Relaxed structures: B6N5P

Hydrostatic pressure was applied to B6N5P. The atoms and the lattice relaxed at each pressure.

B6N5P (P-6m2), unstable to distortion according to a learned potential, relaxed in r2SCAN+D3(BJ) (VASP):
{"group": "P-6m2", "cell": {"a": 2.646, "c": 20.231}, "sites": [["B", "1a", 0, 0, 0], ["B", "1d", "1/3", "2/3", 0.5], ["B", "2g", 0, 0, 0.3226], ["B", "2h", "1/3", "2/3", 0.1616], ["N", "1c", "1/3", "2/3", 0], ["N", "2h", "1/3", "2/3", 0.3226], ["N", "2i", "2/3", "1/3", 0.1616], ["P", "1f", "2/3", "1/3", 0.5]]}

B6N5P (P-6m2), unstable to distortion according to a learned potential, relaxed in rev-vdW-DF2 (VASP):
{"group": "P-6m2", "cell": {"a": 2.659, "c": 20.06}, "sites": [["B", "1a", 0, 0, 0], ["B", "1d", "1/3", "2/3", 0.5], ["B", "2g", 0, 0, 0.3224], ["B", "2h", "1/3", "2/3", 0.1614], ["N", "1c", "1/3", "2/3", 0], ["N", "2h", "1/3", "2/3", 0.3224], ["N", "2i", "2/3", "1/3", 0.1614], ["P", "1f", "2/3", "1/3", 0.5]]}

B6N5P (P-6m2), at 2 GPa, relaxed in r2SCAN+D3(BJ) (VASP):
{"group": "P-6m2", "cell": {"a": 2.64, "c": 19.314}, "sites": [["B", "1a", 0, 0, 0], ["B", "1d", "1/3", "2/3", 0.5], ["B", "2g", 0, 0, 0.322], ["B", "2h", "1/3", "2/3", 0.1613], ["N", "1c", "1/3", "2/3", 0], ["N", "2h", "1/3", "2/3", 0.3219], ["N", "2i", "2/3", "1/3", 0.1613], ["P", "1f", "2/3", "1/3", 0.5]]}

B6N5P (P-6m2), at 2 GPa, relaxed in rev-vdW-DF2 (VASP):
{"group": "P-6m2", "cell": {"a": 2.653, "c": 19.144}, "sites": [["B", "1a", 0, 0, 0], ["B", "1d", "1/3", "2/3", 0.5], ["B", "2g", 0, 0, 0.3219], ["B", "2h", "1/3", "2/3", 0.1611], ["N", "1c", "1/3", "2/3", 0], ["N", "2h", "1/3", "2/3", 0.3218], ["N", "2i", "2/3", "1/3", 0.1611], ["P", "1f", "2/3", "1/3", 0.5]]}

B6N5P (P-6m2), at 4 GPa, relaxed in r2SCAN+D3(BJ) (VASP):
{"group": "P-6m2", "cell": {"a": 2.635, "c": 18.708}, "sites": [["B", "1a", 0, 0, 0], ["B", "1d", "1/3", "2/3", 0.5], ["B", "2g", 0, 0, 0.3216], ["B", "2h", "1/3", "2/3", 0.161], ["N", "1c", "1/3", "2/3", 0], ["N", "2h", "1/3", "2/3", 0.3215], ["N", "2i", "2/3", "1/3", 0.161], ["P", "1f", "2/3", "1/3", 0.5]]}

B6N5P (P-6m2), at 4 GPa, relaxed in rev-vdW-DF2 (VASP):
{"group": "P-6m2", "cell": {"a": 2.648, "c": 18.538}, "sites": [["B", "1a", 0, 0, 0], ["B", "1d", "1/3", "2/3", 0.5], ["B", "2g", 0, 0, 0.3217], ["B", "2h", "1/3", "2/3", 0.1611], ["N", "1c", "1/3", "2/3", 0], ["N", "2h", "1/3", "2/3", 0.3216], ["N", "2i", "2/3", "1/3", 0.161], ["P", "1f", "2/3", "1/3", 0.5]]}

B6N5P (P-6m2), at 8 GPa, relaxed in r2SCAN+D3(BJ) (VASP):
{"group": "P-6m2", "cell": {"a": 2.626, "c": 17.883}, "sites": [["B", "1a", 0, 0, 0], ["B", "1d", "1/3", "2/3", 0.5], ["B", "2g", 0, 0, 0.3214], ["B", "2h", "1/3", "2/3", 0.161], ["N", "1c", "1/3", "2/3", 0], ["N", "2h", "1/3", "2/3", 0.3212], ["N", "2i", "2/3", "1/3", 0.1609], ["P", "1f", "2/3", "1/3", 0.5]]}

B6N5P (P-6m2), at 8 GPa, relaxed in rev-vdW-DF2 (VASP):
{"group": "P-6m2", "cell": {"a": 2.639, "c": 17.713}, "sites": [["B", "1a", 0, 0, 0], ["B", "1d", "1/3", "2/3", 0.5], ["B", "2g", 0, 0, 0.3215], ["B", "2h", "1/3", "2/3", 0.1609], ["N", "1c", "1/3", "2/3", 0], ["N", "2h", "1/3", "2/3", 0.3214], ["N", "2i", "2/3", "1/3", 0.1609], ["P", "1f", "2/3", "1/3", 0.5]]}
